Relaxed structures: ScZrRu2

One point defect at a time was put into ScZrRu2: Sc vacancy; Zr vacancy; Ru-on-Zr antisite. The perfect cell has 32 atoms. Its lattice was held, and the atoms relaxed.

A neutral Sc vacancy in ScZrRu2 (Fm-3m), 32-atom cell, relaxed in r2SCAN (VASP):
{"group": "Fm-3m", "cell": {"a": 12.908}, "sites": [["Ru", "32f", 0.1245, 0.1245, 0.3755], ["Ru", "32f", 0.1256, 0.1256, 0.1256], ["Sc", "4b", 0, 0, 0.5], ["Sc", "24d", 0, 0.25, 0.25], ["Zr", "8c", 0.25, 0.25, 0.25], ["Zr", "24e", 0, 0, 0.2438]]}

A neutral Sc vacancy in ScZrRu2 (Fm-3m), 32-atom cell, relaxed in PBEsol (VASP):
{"group": "Fm-3m", "cell": {"a": 12.794}, "sites": [["Ru", "32f", 0.1246, 0.1246, 0.3754], ["Ru", "32f", 0.1254, 0.1254, 0.1254], ["Sc", "4b", 0, 0, 0.5], ["Sc", "24d", 0, 0.25, 0.25], ["Zr", "8c", 0.25, 0.25, 0.25], ["Zr", "24e", 0, 0, 0.244]]}

A neutral Zr vacancy in ScZrRu2 (Fm-3m), 32-atom cell, relaxed in r2SCAN (VASP):
{"group": "Fm-3m", "cell": {"a": 12.908}, "sites": [["Ru", "32f", 0.1244, 0.1244, 0.1244], ["Ru", "32f", 0.1264, 0.1264, 0.3736], ["Sc", "8c", 0.25, 0.25, 0.25], ["Sc", "24e", 0, 0, 0.2577], ["Zr", "4a", 0, 0, 0], ["Zr", "24d", 0, 0.25, 0.25]]}

A neutral Zr vacancy in ScZrRu2 (Fm-3m), 32-atom cell, relaxed in PBEsol (VASP):
{"group": "Fm-3m", "cell": {"a": 12.794}, "sites": [["Ru", "32f", 0.1244, 0.1244, 0.1244], ["Ru", "32f", 0.1262, 0.1262, 0.3738], ["Sc", "8c", 0.25, 0.25, 0.25], ["Sc", "24e", 0, 0, 0.2578], ["Zr", "4a", 0, 0, 0], ["Zr", "24d", 0, 0.25, 0.25]]}

A neutral Ru-on-Zr antisite in ScZrRu2 (Fm-3m), 32-atom cell, relaxed in r2SCAN (VASP):
{"group": "Fm-3m", "cell": {"a": 12.908}, "sites": [["Ru", "4b", 0, 0, 0.5], ["Ru", "32f", 0.1222, 0.1222, 0.3778], ["Ru", "32f", 0.1258, 0.1258, 0.1258], ["Sc", "8c", 0.25, 0.25, 0.25], ["Sc", "24e", 0, 0, 0.2526], ["Zr", "4a", 0, 0, 0], ["Zr", "24d", 0, 0.25, 0.25]]}

A neutral Ru-on-Zr antisite in ScZrRu2 (Fm-3m), 32-atom cell, relaxed in PBEsol (VASP):
{"group": "Fm-3m", "cell": {"a": 12.794}, "sites": [["Ru", "4b", 0, 0, 0.5], ["Ru", "32f", 0.1224, 0.1224, 0.3776], ["Ru", "32f", 0.1257, 0.1257, 0.1257], ["Sc", "8c", 0.25, 0.25, 0.25], ["Sc", "24e", 0, 0, 0.2529], ["Zr", "4a", 0, 0, 0], ["Zr", "24d", 0, 0.25, 0.25]]}
